Relaxed structures: Zr3Zn2O

Films of Zr3Zn2O with (001) faces were cut to different thicknesses. Each has the bulk's composition, and bare surfaces. Indices refer to the conventional cell of the ordered crystal (P4132). The in-plane lattice was held at the bulk's, and all atoms relaxed.

Zr3Zn2O (P4132), relaxed in PBEsol:
{"group": "P4_132", "cell": {"a": 7.219}, "sites": [["O", "4a", 0.125, 0.625, 0.875], ["Zn", "8c", 0.0714, 0.0714, 0.0714], ["Zr", "12d", 0.0419, 0.875, 0.7081]]}

The (001) surface of Zr3Zn2O (P4132), 3.6 Å film, relaxed in r2SCAN:
12
Lattice="7.289 0 0 0 7.289 0 0 0 16.0042" pbc="T T F"
Zr 7.163 4.462 6.574
Zr 2.2 6.903 7.016
Zn 4.878 5.997 7.097
O 6.561 2.632 7.239
Zn 3.192 4.073 7.598
Zr 4.733 1.542 7.657
Zr 1.088 2.102 8.347
Zn 6.836 6.861 8.406
O 2.916 1.013 8.766
Zn 1.233 4.937 8.907
Zr 5.844 4.03 8.988
Zr 3.519 6.471 9.43

The (001) surface of Zr3Zn2O (P4132), 3.6 Å film, relaxed in PBEsol:
12
Lattice="7.2194 0 0 0 7.2194 0 0 0 16.0042" pbc="T T F"
Zr 7.15 4.426 6.595
Zr 2.173 6.843 7.038
Zn 4.828 5.917 7.053
O 6.506 2.608 7.234
Zr 4.679 1.527 7.635
Zn 3.116 4.033 7.573
Zr 1.069 2.083 8.369
Zn 6.726 6.796 8.431
O 2.896 1.001 8.77
Zr 5.783 3.987 8.966
Zn 1.218 4.912 8.951
Zr 3.54 6.403 9.409

The (001) surface of Zr3Zn2O (P4132), 5.4 Å film, relaxed in r2SCAN:
18
Lattice="7.289 0 0 0 7.289 0 0 0 17.8092" pbc="T T F"
Zr 0.033 4.542 6.544
Zn 4.872 5.987 7.041
O 6.421 2.744 7.081
Zr 2.24 6.868 7.378
Zn 3.008 4.181 7.486
Zr 4.63 1.577 7.617
Zr 0.998 2.181 8.054
Zn 6.796 6.731 8.483
O 2.89 1.068 8.905
Zr 5.764 3.941 8.905
Zn 1.264 4.973 9.326
Zr 4.003 6.464 9.755
Zr 3.399 2.808 10.193
Zn 6.003 1.186 10.323
Zr 1.401 0.418 10.431
O 4.566 4.598 10.728
Zn 0.52 3.049 10.768
Zr 6.364 5.5 11.266

The (001) surface of Zr3Zn2O (P4132), 5.4 Å film, relaxed in PBEsol:
18
Lattice="7.2194 0 0 0 7.2194 0 0 0 17.8092" pbc="T T F"
Zr 0.052 4.5 6.563
Zn 4.824 5.918 7.044
O 6.362 2.731 7.067
Zr 2.219 6.799 7.397
Zn 2.988 4.129 7.516
Zr 4.606 1.554 7.638
Zr 0.978 2.143 8.065
Zn 6.73 6.669 8.479
O 2.863 1.058 8.905
Zr 5.703 3.898 8.905
Zn 1.255 4.925 9.33
Zr 3.948 6.393 9.744
Zr 3.359 2.801 10.171
Zn 5.934 1.183 10.293
Zr 1.384 0.414 10.412
O 4.536 4.557 10.742
Zn 0.504 3.019 10.766
Zr 6.305 5.466 11.246

The (001) surface of Zr3Zn2O (P4132), 7.2 Å film, relaxed in r2SCAN:
24
Lattice="7.289 0 0 0 7.289 0 0 0 19.6141" pbc="T T F"
Zr 0.015 4.563 6.591
Zn 4.896 5.999 6.98
O 6.416 2.798 7.128
Zr 2.201 6.866 7.305
Zn 2.993 4.146 7.42
Zr 4.687 1.589 7.564
Zr 0.947 2.139 8.128
Zn 6.797 6.738 8.54
O 2.835 0.955 8.846
Zr 5.828 3.929 9.058
Zn 1.274 4.908 9.323
Zr 3.989 6.394 9.584
Zr 3.3 2.749 10.03
Zn 6.015 1.264 10.291
Zr 1.461 0.284 10.556
O 4.454 4.6 10.768
Zn 0.492 3.093 11.074
Zr 6.342 5.784 11.487
Zr 2.602 5.233 12.05
Zn 4.296 0.501 12.194
Zr 5.088 3.221 12.31
O 0.873 6.442 12.486
Zn 2.393 2.355 12.634
Zr 7.274 0.919 13.023

The (001) surface of Zr3Zn2O (P4132), 7.2 Å film, relaxed in PBEsol:
24
Lattice="7.2194 0 0 0 7.2194 0 0 0 19.6141" pbc="T T F"
Zr 0.042 4.533 6.626
Zn 4.848 5.925 7.003
O 6.366 2.784 7.131
Zr 2.175 6.802 7.322
Zn 2.98 4.102 7.453
Zr 4.665 1.563 7.598
Zr 0.933 2.108 8.155
Zn 6.738 6.68 8.549
O 2.801 0.953 8.847
Zr 5.758 3.891 9.052
Zn 1.266 4.863 9.337
Zr 3.939 6.333 9.588
Zr 3.28 2.723 10.026
Zn 5.953 1.253 10.278
Zr 1.461 0.281 10.562
O 4.418 4.562 10.767
Zn 0.482 3.07 11.065
Zr 6.287 5.718 11.459
Zr 2.555 5.173 12.016
Zn 4.24 0.493 12.161
Zr 5.044 3.193 12.292
O 0.853 6.393 12.483
Zn 2.372 2.315 12.611
Zr 7.177 0.923 12.988
